Relaxed structures: MoPt2Cu

In MoPt2Cu, every Pt atom was replaced by Al or Ni. Each began in the structure of MoPt2Cu, and the atoms and the lattice relaxed within its symmetry.

MoPt2Cu (P4/mmm), relaxed in PBEsol (our DFT code):
{"group": "P4/mmm", "cell": {"a": 2.744, "c": 7.467}, "sites": [["Cu", "1b", 0, 0, 0.5], ["Mo", "1a", 0, 0, 0], ["Pt", "2h", 0.5, 0.5, 0.2568]]}

MoPt2Cu (P4/mmm), relaxed in WC (GPAW):
{"group": "P4/mmm", "cell": {"a": 2.752, "c": 7.494}, "sites": [["Cu", "1b", 0, 0, 0.5], ["Mo", "1a", 0, 0, 0], ["Pt", "2h", 0.5, 0.5, 0.2562]]}

MoPt2Cu (P4/mmm), relaxed in MS-B86bl (VASP):
{"group": "P4/mmm", "cell": {"a": 2.742, "c": 7.489}, "sites": [["Cu", "1b", 0, 0, 0.5], ["Mo", "1a", 0, 0, 0], ["Pt", "2h", 0.5, 0.5, 0.257]]}

MoAl2Cu (P4/mmm), unstable to distortion according to a learned potential, relaxed in WC (GPAW):
{"group": "P4/mmm", "cell": {"a": 2.733, "c": 7.525}, "sites": [["Al", "2h", 0.5, 0.5, 0.2678], ["Cu", "1b", 0, 0, 0.5], ["Mo", "1a", 0, 0, 0]]}

MoAl2Cu (P4/mmm), unstable to distortion according to a learned potential, relaxed in r2SCAN (our DFT code):
{"group": "P4/mmm", "cell": {"a": 2.729, "c": 7.554}, "sites": [["Al", "2h", 0.5, 0.5, 0.2695], ["Cu", "1b", 0, 0, 0.5], ["Mo", "1a", 0, 0, 0]]}

MoAl2Cu (P4/mmm), unstable to distortion according to a learned potential, relaxed in MS-B86bl (VASP):
{"group": "P4/mmm", "cell": {"a": 2.745, "c": 7.519}, "sites": [["Al", "2h", 0.5, 0.5, 0.2694], ["Cu", "1b", 0, 0, 0.5], ["Mo", "1a", 0, 0, 0]]}

MoNi2Cu (P4/mmm), relaxed in WC (GPAW):
{"group": "P4/mmm", "cell": {"a": 2.609, "c": 6.99}, "sites": [["Cu", "1b", 0, 0, 0.5], ["Mo", "1a", 0, 0, 0], ["Ni", "2h", 0.5, 0.5, 0.2609]]}

MoNi2Cu (P4/mmm), relaxed in MS-B86bl (VASP):
{"group": "P4/mmm", "cell": {"a": 2.614, "c": 6.998}, "sites": [["Cu", "1b", 0, 0, 0.5], ["Mo", "1a", 0, 0, 0], ["Ni", "2h", 0.5, 0.5, 0.2622]]}

MoNi2Cu (P4/mmm), held on the lattice of MoPt2Cu, relaxed in PBEsol (our DFT code):
{"group": "P4/mmm", "cell": {"a": 2.744, "c": 7.468}, "sites": [["Cu", "1b", 0, 0, 0.5], ["Mo", "1a", 0, 0, 0], ["Ni", "2h", 0.5, 0.5, 0.2466]]}

MoNi2Cu (P4/mmm), held on the lattice of MoPt2Cu, relaxed in WC (GPAW):
{"group": "P4/mmm", "cell": {"a": 2.752, "c": 7.494}, "sites": [["Cu", "1b", 0, 0, 0.5], ["Mo", "1a", 0, 0, 0], ["Ni", "2h", 0.5, 0.5, 0.2455]]}

MoNi2Cu (P4/mmm), held on the lattice of MoPt2Cu, relaxed in r2SCAN (our DFT code):
{"group": "P4/mmm", "cell": {"a": 2.757, "c": 7.512}, "sites": [["Cu", "1b", 0, 0, 0.5], ["Mo", "1a", 0, 0, 0], ["Ni", "2h", 0.5, 0.5, 0.2465]]}

MoNi2Cu (P4/mmm), held on the lattice of MoPt2Cu, relaxed in MS-B86bl (VASP):
{"group": "P4/mmm", "cell": {"a": 2.742, "c": 7.489}, "sites": [["Cu", "1b", 0, 0, 0.5], ["Mo", "1a", 0, 0, 0], ["Ni", "2h", 0.5, 0.5, 0.2484]]}
